Orthorhombic LaY3P4 from first principles

LaY3P4 was derived from LaY3N4 (Cmmm; itself made from YN by substitution) by replacing N by P.

Method
Structure relaxed by PBEsol in the program VASP. Relaxed separately: the machine-learned potential PET-OMAD-S.

Computing times, on virtual CPUs of a shared server
Method | k-points | One run
PBEsol (VASP) | 6×6×10 | 2.5 min on 8 CPUs
PET-OMAD-S | n/a | under 1 s on 1 CPU
One run is the wall time to compute the 8-atom cell from scratch, at fixed geometry with those k-points, plus any analysis of its bands, orbitals and charges, which differs between methods.

The density of states is a broadened average over interpolated bands, and can be 20% or more from the value at the Fermi level itself. The formation energy's elemental references include orthorhombic P.

Properties
Formation energy (eV/atom): PBEsol gives −1.630, PET-OMAD-S gives −1.595
Volume per atom (Å³): PBEsol gives 23.15, PET-OMAD-S gives 23.33
Bulk modulus (GPa): PET-OMAD-S gives 86
Density of states within 0.4 eV of E_F (states/eV per atom): PBEsol gives 0.14

It has no band gap in PBEsol, and the states at the Fermi level are mainly P p and Y d.

Stability
At 0 K, PET-OMAD-S finds no imaginary vibration in a supercell of 16 atoms.

Structure
The crystal is orthorhombic (Cmmm). Its primitive cell in extended XYZ format, in Å:
8
Lattice="6.9814 -0.0042 0 -2.3194 6.5849 0 0 0 4.0302" pbc="T T T"
P 3.453 4.874 0
P 1.209 1.707 0
P 4.614 1.673 2.015
P 0.048 4.908 2.015
Y -1.16 3.292 0
Y 3.491 -0.002 0
Y 2.331 3.29 2.015
La 0 0 2.015